Hexagonal CaCo3SnGe from first principles

CaCo3SnGe was derived from CaRh3GaGe (P-6m2) by replacing Ga by Sn, then replacing Rh by Co.

The geometry is from PBEsol (our DFT code, 420 eV cutoff) under symmetry constraints. Values from the hybrid HSE06 (our DFT code), the machine-learned potential PET-OMat-S and r2SCAN (our DFT code) follow a separate relaxation.

Computing times, on virtual CPUs of a shared AMD EPYC server
Method | k-points | One run
PBEsol (our DFT code) | 8×8×10 | 37 s on 1 CPU
r2SCAN (our DFT code) | 8×8×10 | 45 s on 1 CPU
mBEEF (VASP) | 8×8×10 | not given
HSE06 (our DFT code) | 7×7×8 | 76 s on 6 CPUs
PET-OMat-S | n/a | under 1 s on 1 CPU
One run is the wall time to compute the 6-atom cell from scratch, at fixed geometry with those k-points, plus any analysis of its bands, orbitals and charges, which differs between methods.

The properties listed below are for a state with no moment on Co. HSE06 tends to make a metal's bands too wide and its moments too large, so a GGA is often nearer to measurement. The density of states is a broadened average over interpolated bands, and can be 20% or more from the value at the Fermi level itself.

Property | PBEsol | HSE06 | PET-OMat-S | r2SCAN
Formation energy (eV/atom) | −0.201 | 0.138 | −0.168 | −0.022
Volume per atom (Å³) | 15.71 | 16.03 | 16.40 | 15.99
Bulk modulus (GPa) | 125 | 121 | 108 | 122
Density of states at E_F (states/eV per atom) | 0.97 | 0.41 | n/a | 0.72
Shear modulus (GPa) | 70 | 70 | 59 | 70
Debye temperature from elasticity (K) | 413 | 414 | 380 | 412
Highest phonon at Γ (cm⁻¹) | 316 | 313 | 298 | 309

It has no band gap in PBEsol, and the states at the Fermi level are mainly Co d. It has none in HSE06 either.

At 0 K, PBEsol finds no imaginary vibration at the zone centre.

The crystal is hexagonal (P-6m2). Its primitive cell in POSCAR format:
CaCo3SnGe
1.0
5.4029 0 0
-2.7014 4.679 0
0 0 3.7291
Ca Sn Ge Co
1 1 1 3
Direct
0 0 0
0.3333 0.6667 0
0.6667 0.3333 0
0.5113 0.4887 0.5
0.9773 0.4887 0.5
0.5113 0.0227 0.5